Relaxed structures: Al3PAs2

A uniaxial stress strained Al3PAs2 along [11-20]. Positive strain is tensile. Indices refer to the conventional cell of the ordered crystal (P3m1). On the cubic axes of the simpler crystal in which P and As aren't told apart, [11-20] is of the type <110>. The atoms and the rest of the lattice relaxed, so that the only stress is the imposed one.

Al3PAs2 (P3m1), -1% uniaxial strain along [11-20], relaxed in PBE (GPAW):
{"group": "Cm", "cell": {"a": 6.954, "b": 3.962, "c": 19.637, "beta": 90.24}, "sites": [["Al", "2a", 0.1662, 0.5, 0.8385], ["Al", "2a", 0.1663, 0.5, 0.3284], ["Al", "2a", 0.3328, 0, 0.1686], ["Al", "2a", 0.3328, 0, 0.6685], ["Al", "2a", 0.4994, 0.5, 0.4985], ["Al", "2a", 0.4996, 0.5, 0.9984], ["As", "2a", 0.0005, 0, 0.1247], ["As", "2a", 0.0005, 0, 0.6247], ["As", "2a", 0.1671, 0.5, 0.4547], ["As", "2a", 0.3339, 0, 0.7946], ["P", "2a", 0.1671, 0.5, 0.9602], ["P", "2a", 0.3338, 0, 0.2902]]}

Al3PAs2 (P3m1), -2% uniaxial strain along [11-20], relaxed in PBE (GPAW):
{"group": "Cm", "cell": {"a": 6.976, "b": 3.922, "c": 19.671, "beta": 90.46}, "sites": [["Al", "2a", 0.1657, 0.5, 0.8387], ["Al", "2a", 0.1658, 0.5, 0.3285], ["Al", "2a", 0.3323, 0, 0.1687], ["Al", "2a", 0.3323, 0, 0.6686], ["Al", "2a", 0.4988, 0.5, 0.4986], ["Al", "2a", 0.4992, 0.5, 0.9985], ["As", "2a", 0.001, 0, 0.1245], ["As", "2a", 0.001, 0, 0.6246], ["As", "2a", 0.1676, 0.5, 0.4546], ["As", "2a", 0.3344, 0, 0.7945], ["P", "2a", 0.1676, 0.5, 0.9601], ["P", "2a", 0.3342, 0, 0.2901]]}

Al3PAs2 (P3m1), -3% uniaxial strain along [11-20], relaxed in PBE (GPAW):
{"group": "Cm", "cell": {"a": 6.997, "b": 3.882, "c": 19.704, "beta": 90.68}, "sites": [["Al", "2a", 0.1652, 0.5, 0.8388], ["Al", "2a", 0.1654, 0.5, 0.3287], ["Al", "2a", 0.3317, 0, 0.1688], ["Al", "2a", 0.3317, 0, 0.6687], ["Al", "2a", 0.4982, 0.5, 0.4987], ["Al", "2a", 0.4988, 0.5, 0.9987], ["As", "2a", 0.0015, 0, 0.1244], ["As", "2a", 0.0015, 0, 0.6245], ["As", "2a", 0.168, 0.5, 0.4545], ["As", "2a", 0.335, 0, 0.7944], ["P", "2a", 0.1681, 0.5, 0.96], ["P", "2a", 0.3347, 0, 0.29]]}

Al3PAs2 (P3m1), -3% uniaxial strain along [11-20], other dimensions held, relaxed in PBE (GPAW):
{"group": "Cm", "cell": {"a": 6.932, "b": 3.882, "c": 19.604, "beta": 90.0}, "sites": [["Al", "2a", 0.1651, 0.5, 0.3286], ["Al", "2a", 0.1655, 0.5, 0.8388], ["Al", "2a", 0.3318, 0, 0.6687], ["Al", "2a", 0.3318, 0, 0.1688], ["Al", "2a", 0.498, 0.5, 0.4988], ["Al", "2a", 0.4987, 0.5, 0.9986], ["As", "2a", 0.0017, 0, 0.6244], ["As", "2a", 0.0017, 0, 0.1244], ["As", "2a", 0.1679, 0.5, 0.4544], ["As", "2a", 0.3354, 0, 0.7943], ["P", "2a", 0.1681, 0.5, 0.96], ["P", "2a", 0.3344, 0, 0.29]]}
